Relaxed structures: Co

The outermost plane of Co on both faces of a (0001) film of Co was replaced by Fe, Rh or Pd. The film has 7 atoms in its cell. They relaxed, at the in-plane lattice that an earlier step gave it.

A (0001) film of Co, about 14 Å thick, with Rh for the outermost Co, spin-polarized, relaxed in PBE (VASP):
7
Lattice="2.4957 0 0 -1.2478 2.1613 0 0 0 25.0641" pbc="T T F"
Rh 0 0 6.365
Co 1.248 0.72 8.497
Co 0 0 10.52
Co 0 1.441 12.532
Co 0 0 14.545
Co 1.248 0.72 16.567
Rh 0 0 18.7

A (0001) film of Co, about 14 Å thick, with Pd for the outermost Co, spin-polarized, relaxed in PBE (VASP):
7
Lattice="2.4957 0 0 -1.2478 2.1613 0 0 0 25.0641" pbc="T T F"
Pd 0 0 6.267
Co 1.248 0.72 8.514
Co 0 0 10.509
Co 0 1.441 12.532
Co 0 0 14.555
Co 1.248 0.72 16.55
Pd 0 0 18.797
